Relaxed structures: CaIn2TiO6

One point defect at a time was put into CaIn2TiO6: O vacancy (3-fold site); Ca vacancy; Ti-on-In antisite (site 1 of 2). The perfect cell has 40 atoms. Its lattice was held, and the atoms relaxed.

A neutral O vacancy (3-fold site) in CaIn2TiO6 (R3), 40-atom cell, relaxed in r2SCAN:
39
Lattice="0 6.2917 4.8437 5.4488 -3.1459 4.8437 5.4488 3.1459 -4.8437" pbc="T T T"
O 4.43 1.421 -1.68
O 7.423 3.103 -1.675
O 4.494 4.797 -1.693
In 5.44 3.101 -0.859
Ca 5.457 -0.001 0.019
Ca 2.73 4.643 0.025
Ca 8.133 4.676 0.074
O 6.32 1.934 0.843
O 3.41 -0.252 0.879
O 8.867 -0.262 0.863
O 0.871 1.933 0.871
O 9.4 3.036 0.905
O 6.085 4.572 0.86
O 3.516 6.557 0.879
O 6.655 7.83 0.868
O 3.995 2.991 0.956
In 2.716 1.529 1.732
In 8.2 1.53 1.718
In 5.412 6.403 1.693
Ti 5.556 3.33 2.133
O 4.414 -1.73 3.131
O 7.446 -0.042 3.149
O 7.181 3.049 3.123
O 10.153 4.688 3.14
O 7.192 6.394 3.122
O 1.79 2.973 3.166
O 4.679 4.65 3.166
O 1.763 6.413 3.156
In 5.298 0.304 3.782
In 2.692 4.692 4.07
In 8.226 4.7 4.079
Ca 5.454 -3.044 4.822
O 6.133 1.363 5.732
O 3.531 3.429 5.696
O 6.661 4.627 5.735
In 5.428 3.133 6.558
Ti 5.467 -0.018 6.975
Ti 2.74 4.675 7.11
Ti 8.111 4.705 7.114

A neutral O vacancy (3-fold site) in CaIn2TiO6 (R3), 40-atom cell, relaxed in PBEsol:
39
Lattice="0 6.2823 4.829 5.4406 -3.1411 4.829 5.4406 3.1411 -4.829" pbc="T T T"
O 4.421 1.407 -1.67
O 7.423 3.101 -1.663
O 4.489 4.797 -1.681
In 5.432 3.093 -0.862
Ca 5.447 -0.006 0.012
Ca 2.725 4.639 0.019
Ca 8.126 4.67 0.057
O 3.416 -0.256 0.883
O 8.867 -0.27 0.862
O 0.855 1.936 0.851
O 6.291 1.918 0.851
O 9.378 3.046 0.911
O 6.095 4.564 0.86
O 3.501 6.54 0.879
O 6.648 7.838 0.869
O 3.989 3.001 0.955
In 2.702 1.529 1.704
In 8.185 1.524 1.702
In 5.407 6.398 1.671
Ti 5.551 3.332 2.128
O 4.402 -1.741 3.126
O 7.456 -0.043 3.148
O 7.162 3.032 3.124
O 10.149 4.678 3.137
O 7.174 6.392 3.118
O 1.778 2.958 3.157
O 4.674 4.634 3.167
O 1.757 6.41 3.152
In 5.3 0.296 3.77
In 2.684 4.684 4.051
In 8.212 4.693 4.06
Ca 5.445 -3.038 4.8
O 6.133 1.359 5.717
O 3.512 3.42 5.68
O 6.654 4.633 5.72
In 5.418 3.132 6.523
Ti 5.453 -0.014 6.964
Ti 2.736 4.668 7.096
Ti 8.101 4.696 7.099

A neutral Ca vacancy in CaIn2TiO6 (R3), 40-atom cell, spin-polarized, relaxed in r2SCAN:
{"group": "R3", "cell": {"a": 10.898, "c": 14.531}, "sites": [["Ca", "9b", 0.1677, 0.3362, 0.3338], ["In", "3a", 0, 0, 0.2807], ["In", "3a", 0, 0, 0.7983], ["In", "9b", 0.1661, 0.8316, 0.1156], ["In", "9b", 0.168, 0.8277, 0.6115], ["O", "9b", 0.0138, 0.8394, 0.8774], ["O", "9b", 0.0143, 0.3451, 0.8831], ["O", "9b", 0.0343, 0.6894, 0.7244], ["O", "9b", 0.0356, 0.1902, 0.7269], ["O", "9b", 0.1415, 0.0075, 0.3931], ["O", "9b", 0.1429, 0.4491, 0.7249], ["O", "9b", 0.1558, 0.6675, 0.8816], ["O", "9b", 0.1643, 0.1541, 0.549], ["Ti", "3a", 0, 0, 0.4901], ["Ti", "9b", 0.166, 0.8306, 0.8242]]}

A neutral Ca vacancy in CaIn2TiO6 (R3), 40-atom cell, spin-polarized, relaxed in PBEsol:
{"group": "R3", "cell": {"a": 10.881, "c": 14.487}, "sites": [["Ca", "9b", 0.1677, 0.3369, 0.3334], ["In", "3a", 0, 0, 0.2804], ["In", "3a", 0, 0, 0.7978], ["In", "9b", 0.1661, 0.8317, 0.1144], ["In", "9b", 0.168, 0.8277, 0.6112], ["O", "9b", 0.0144, 0.8399, 0.8775], ["O", "9b", 0.0147, 0.3458, 0.8836], ["O", "9b", 0.0338, 0.69, 0.7243], ["O", "9b", 0.0355, 0.1902, 0.7273], ["O", "9b", 0.1406, 0.0058, 0.3933], ["O", "9b", 0.1436, 0.4488, 0.7252], ["O", "9b", 0.1551, 0.6675, 0.8818], ["O", "9b", 0.1643, 0.1534, 0.5492], ["Ti", "3a", 0, 0, 0.4908], ["Ti", "9b", 0.1669, 0.8312, 0.8244]]}

A neutral Ti-on-In antisite (site 1 of 2) in CaIn2TiO6 (R3), 40-atom cell, spin-polarized, relaxed in r2SCAN:
{"group": "R3", "cell": {"a": 10.898, "c": 14.531}, "sites": [["Ca", "3a", 0, 0, 0.0053], ["Ca", "9b", 0.1657, 0.3371, 0.3339], ["In", "3a", 0, 0, 0.279], ["In", "9b", 0.1654, 0.8305, 0.6107], ["In", "9b", 0.1665, 0.8325, 0.1165], ["O", "9b", 0.0106, 0.3435, 0.8822], ["O", "9b", 0.0124, 0.8533, 0.8819], ["O", "9b", 0.0297, 0.1678, 0.7304], ["O", "9b", 0.0334, 0.6919, 0.7245], ["O", "9b", 0.1419, 0.0079, 0.393], ["O", "9b", 0.1503, 0.4569, 0.7243], ["O", "9b", 0.1539, 0.6706, 0.8814], ["O", "9b", 0.1652, 0.1544, 0.5487], ["Ti", "3a", 0, 0, 0.487], ["Ti", "3a", 0, 0, 0.7864], ["Ti", "9b", 0.0055, 0.5041, 0.4886]]}

A neutral Ti-on-In antisite (site 1 of 2) in CaIn2TiO6 (R3), 40-atom cell, spin-polarized, relaxed in PBEsol:
{"group": "R3", "cell": {"a": 10.881, "c": 14.487}, "sites": [["Ca", "3a", 0, 0, 0.0061], ["Ca", "9b", 0.166, 0.3386, 0.333], ["In", "3a", 0, 0, 0.2784], ["In", "9b", 0.1648, 0.8294, 0.6095], ["In", "9b", 0.166, 0.8313, 0.1145], ["O", "9b", 0.0129, 0.3438, 0.8812], ["O", "9b", 0.016, 0.8567, 0.8833], ["O", "9b", 0.0293, 0.1675, 0.7315], ["O", "9b", 0.0329, 0.6944, 0.7253], ["O", "9b", 0.1411, 0.0055, 0.3924], ["O", "9b", 0.1511, 0.4571, 0.7245], ["O", "9b", 0.1516, 0.6713, 0.882], ["O", "9b", 0.1652, 0.1521, 0.5487], ["Ti", "3a", 0, 0, 0.4875], ["Ti", "3a", 0, 0, 0.7873], ["Ti", "9b", 0.0058, 0.5034, 0.4894]]}
